Relaxed structures: HfSnSe4

Sheets with different numbers of (100) layers were taken from layered HfSnSe4, stacked as in the bulk. Indices refer to the conventional cell of the ordered crystal (C2/m). On the hexagonal axes of the simpler crystal in which Sn and Hf aren't told apart, (100) is of the type {0001}. Each sheet stands free in vacuum, and its atoms and in-plane lattice relaxed.

HfSnSe4 (C2/m), relaxed in PBE+D3(BJ) (GPAW):
{"group": "C2/m", "cell": {"a": 24.819, "b": 3.752, "c": 6.683, "beta": 104.29}, "sites": [["Hf", "4i", 0.1247, 0.5, 0.6253], ["Se", "4i", 0.0591, 0, 0.7242], ["Se", "4i", 0.0592, 0.5, 0.237], ["Se", "4i", 0.1908, 0, 0.5296], ["Se", "4i", 0.1908, 0.5, 0.014], ["Sn", "4i", 0.1253, 0, 0.1283]]}
